Relaxed structures: Ga3AlSb4

Hydrostatic pressure was applied to Ga3AlSb4. The atoms and the lattice relaxed at each pressure.

Ga3AlSb4 (P-43m), relaxed in r2SCAN (VASP):
{"group": "P-43m", "cell": {"a": 6.148}, "sites": [["Al", "1b", 0.5, 0.5, 0.5], ["Ga", "3d", 0, 0, 0.5], ["Sb", "4e", 0.2493, 0.2493, 0.7507]]}

Ga3AlSb4 (P-43m), relaxed in WC (GPAW):
{"group": "P-43m", "cell": {"a": 6.125}, "sites": [["Al", "1b", 0.5, 0.5, 0.5], ["Ga", "3d", 0, 0, 0.5], ["Sb", "4e", 0.2494, 0.2494, 0.7506]]}

Ga3AlSb4 (P-43m), relaxed in PBEsol+D3(BJ) (SIESTA):
{"group": "P-43m", "cell": {"a": 6.087}, "sites": [["Al", "1b", 0.5, 0.5, 0.5], ["Ga", "3d", 0, 0, 0.5], ["Sb", "4e", 0.2495, 0.2495, 0.7505]]}

Ga3AlSb4 (P-43m), at 2 GPa, relaxed in r2SCAN (VASP):
{"group": "P-43m", "cell": {"a": 6.077}, "sites": [["Al", "1b", 0.5, 0.5, 0.5], ["Ga", "3d", 0, 0, 0.5], ["Sb", "4e", 0.2493, 0.2493, 0.7507]]}

Ga3AlSb4 (P-43m), at 2 GPa, relaxed in PBEsol (VASP):
{"group": "P-43m", "cell": {"a": 6.056}, "sites": [["Al", "1b", 0.5, 0.5, 0.5], ["Ga", "3d", 0, 0, 0.5], ["Sb", "4e", 0.249, 0.249, 0.751]]}

Ga3AlSb4 (P-43m), at 4 GPa, relaxed in r2SCAN (VASP):
{"group": "P-43m", "cell": {"a": 6.017}, "sites": [["Al", "1b", 0.5, 0.5, 0.5], ["Ga", "3d", 0, 0, 0.5], ["Sb", "4e", 0.2492, 0.2492, 0.7508]]}

Ga3AlSb4 (P-43m), at 4 GPa, relaxed in PBEsol (VASP):
{"group": "P-43m", "cell": {"a": 5.995}, "sites": [["Al", "1b", 0.5, 0.5, 0.5], ["Ga", "3d", 0, 0, 0.5], ["Sb", "4e", 0.249, 0.249, 0.751]]}

Ga3AlSb4 (P-43m), at 8 GPa, relaxed in r2SCAN (VASP):
{"group": "P-43m", "cell": {"a": 5.918}, "sites": [["Al", "1b", 0.5, 0.5, 0.5], ["Ga", "3d", 0, 0, 0.5], ["Sb", "4e", 0.2492, 0.2492, 0.7508]]}

Ga3AlSb4 (P-43m), at 8 GPa, relaxed in PBEsol (VASP):
{"group": "P-43m", "cell": {"a": 5.894}, "sites": [["Al", "1b", 0.5, 0.5, 0.5], ["Ga", "3d", 0, 0, 0.5], ["Sb", "4e", 0.249, 0.249, 0.751]]}

Ga3AlSb4 (P-43m), at 8 GPa, relaxed in WC (GPAW):
{"group": "P-43m", "cell": {"a": 5.895}, "sites": [["Al", "1b", 0.5, 0.5, 0.5], ["Ga", "3d", 0, 0, 0.5], ["Sb", "4e", 0.2494, 0.2494, 0.7506]]}

Ga3AlSb4 (P-43m), at 8 GPa, relaxed in PBEsol+D3(BJ) (SIESTA):
{"group": "P-43m", "cell": {"a": 5.87}, "sites": [["Al", "1b", 0.5, 0.5, 0.5], ["Ga", "3d", 0, 0, 0.5], ["Sb", "4e", 0.2495, 0.2495, 0.7505]]}
